Relaxed structures: TaNbC2

In TaNbC2, every Ta atom was replaced by V, Cr or Hf. Each began in the structure of TaNbC2, and the atoms and the lattice relaxed within its symmetry.

CrNbC2 (P-6m2), relaxed in PBEsol (VASP):
{"group": "P-6m2", "cell": {"a": 2.873, "c": 5.435}, "sites": [["C", "2h", "1/3", "2/3", 0.2218], ["Cr", "1e", "2/3", "1/3", 0], ["Nb", "1f", "2/3", "1/3", 0.5]]}

HfNbC2 (P-6m2), unstable to distortion according to a learned potential, relaxed in PBE (Quantum ESPRESSO):
{"group": "P-6m2", "cell": {"a": 3.144, "c": 5.78}, "sites": [["C", "2h", "1/3", "2/3", 0.2591], ["Hf", "1e", "2/3", "1/3", 0], ["Nb", "1f", "2/3", "1/3", 0.5]]}

HfNbC2 (P-6m2), held on the lattice of TaNbC2, relaxed in PBE (Quantum ESPRESSO):
{"group": "P-6m2", "cell": {"a": 3.053, "c": 5.752}, "sites": [["C", "2h", "1/3", "2/3", 0.2586], ["Hf", "1e", "2/3", "1/3", 0], ["Nb", "1f", "2/3", "1/3", 0.5]]}

HfNbC2 (P-6m2), held on the lattice of TaNbC2, relaxed in PBEsol (VASP):
{"group": "P-6m2", "cell": {"a": 3.027, "c": 5.716}, "sites": [["C", "2h", "1/3", "2/3", 0.2584], ["Hf", "1e", "2/3", "1/3", 0], ["Nb", "1f", "2/3", "1/3", 0.5]]}
